Relaxed structures: HgP2

Biaxial strain was applied to HgP2 in the (0001) plane. Positive strain is tensile. The atoms and the rest of the lattice relaxed, so that the only stress is the imposed one.

HgP2 (P63/mmc), relaxed in HSE06+D3 (VASP):
{"group": "P6_3/mmc", "cell": {"a": 3.247, "c": 14.868}, "sites": [["Hg", "2b", 0, 0, 0.25], ["P", "4f", "1/3", "2/3", 0.0408]]}

HgP2 (P63/mmc), relaxed in rev-vdW-DF2 (VASP):
{"group": "P6_3/mmc", "cell": {"a": 3.284, "c": 14.597}, "sites": [["Hg", "2b", 0, 0, 0.25], ["P", "4f", "1/3", "2/3", 0.0426]]}

HgP2 (P63/mmc), relaxed in r2SCAN+D3(BJ) (VASP):
{"group": "P6_3/mmc", "cell": {"a": 3.256, "c": 14.682}, "sites": [["Hg", "2b", 0, 0, 0.25], ["P", "4f", "1/3", "2/3", 0.0414]]}

HgP2 (P63/mmc), +1% biaxial strain in the (0001) plane, relaxed in HSE06+D3 (VASP):
{"group": "P6_3/mmc", "cell": {"a": 3.28, "c": 14.836}, "sites": [["Hg", "2b", 0, 0, 0.25], ["P", "4f", "1/3", "2/3", 0.0406]]}

HgP2 (P63/mmc), +1% biaxial strain in the (0001) plane, relaxed in rev-vdW-DF2 (VASP):
{"group": "P6_3/mmc", "cell": {"a": 3.317, "c": 14.501}, "sites": [["Hg", "2b", 0, 0, 0.25], ["P", "4f", "1/3", "2/3", 0.0426]]}

HgP2 (P63/mmc), +1% biaxial strain in the (0001) plane, relaxed in r2SCAN+D3(BJ) (VASP):
{"group": "P6_3/mmc", "cell": {"a": 3.289, "c": 14.593}, "sites": [["Hg", "2b", 0, 0, 0.25], ["P", "4f", "1/3", "2/3", 0.0414]]}

HgP2 (P63/mmc), +2% biaxial strain in the (0001) plane, relaxed in HSE06+D3 (VASP):
{"group": "P6_3/mmc", "cell": {"a": 3.312, "c": 14.796}, "sites": [["Hg", "2b", 0, 0, 0.25], ["P", "4f", "1/3", "2/3", 0.0405]]}

HgP2 (P63/mmc), +2% biaxial strain in the (0001) plane, relaxed in rev-vdW-DF2 (VASP):
{"group": "P6_3/mmc", "cell": {"a": 3.35, "c": 14.365}, "sites": [["Hg", "2b", 0, 0, 0.25], ["P", "4f", "1/3", "2/3", 0.0428]]}

HgP2 (P63/mmc), +2% biaxial strain in the (0001) plane, relaxed in r2SCAN+D3(BJ) (VASP):
{"group": "P6_3/mmc", "cell": {"a": 3.322, "c": 14.495}, "sites": [["Hg", "2b", 0, 0, 0.25], ["P", "4f", "1/3", "2/3", 0.0415]]}

HgP2 (P63/mmc), +3% biaxial strain in the (0001) plane, relaxed in HSE06+D3 (VASP):
{"group": "P6_3/mmc", "cell": {"a": 3.345, "c": 14.744}, "sites": [["Hg", "2b", 0, 0, 0.25], ["P", "4f", "1/3", "2/3", 0.0404]]}

HgP2 (P63/mmc), +3% biaxial strain in the (0001) plane, relaxed in rev-vdW-DF2 (VASP):
{"group": "P6_3/mmc", "cell": {"a": 3.383, "c": 13.983}, "sites": [["Hg", "2b", 0, 0, 0.25], ["P", "4f", "1/3", "2/3", 0.0435]]}

HgP2 (P63/mmc), +3% biaxial strain in the (0001) plane, relaxed in r2SCAN+D3(BJ) (VASP):
{"group": "P6_3/mmc", "cell": {"a": 3.354, "c": 14.377}, "sites": [["Hg", "2b", 0, 0, 0.25], ["P", "4f", "1/3", "2/3", 0.0416]]}

HgP2 (P63/mmc), +3% biaxial strain in the (0001) plane, other dimensions held, relaxed in HSE06+D3 (VASP):
{"group": "P6_3/mmc", "cell": {"a": 3.345, "c": 14.87}, "sites": [["Hg", "2b", 0, 0, 0.25], ["P", "4f", "1/3", "2/3", 0.04]]}

HgP2 (P63/mmc), +3% biaxial strain in the (0001) plane, other dimensions held, relaxed in rev-vdW-DF2 (VASP):
{"group": "P6_3/mmc", "cell": {"a": 3.383, "c": 14.597}, "sites": [["Hg", "2b", 0, 0, 0.25], ["P", "4f", "1/3", "2/3", 0.0419]]}

HgP2 (P63/mmc), +3% biaxial strain in the (0001) plane, other dimensions held, relaxed in r2SCAN+D3(BJ) (VASP):
{"group": "P6_3/mmc", "cell": {"a": 3.354, "c": 14.681}, "sites": [["Hg", "2b", 0, 0, 0.25], ["P", "4f", "1/3", "2/3", 0.0408]]}
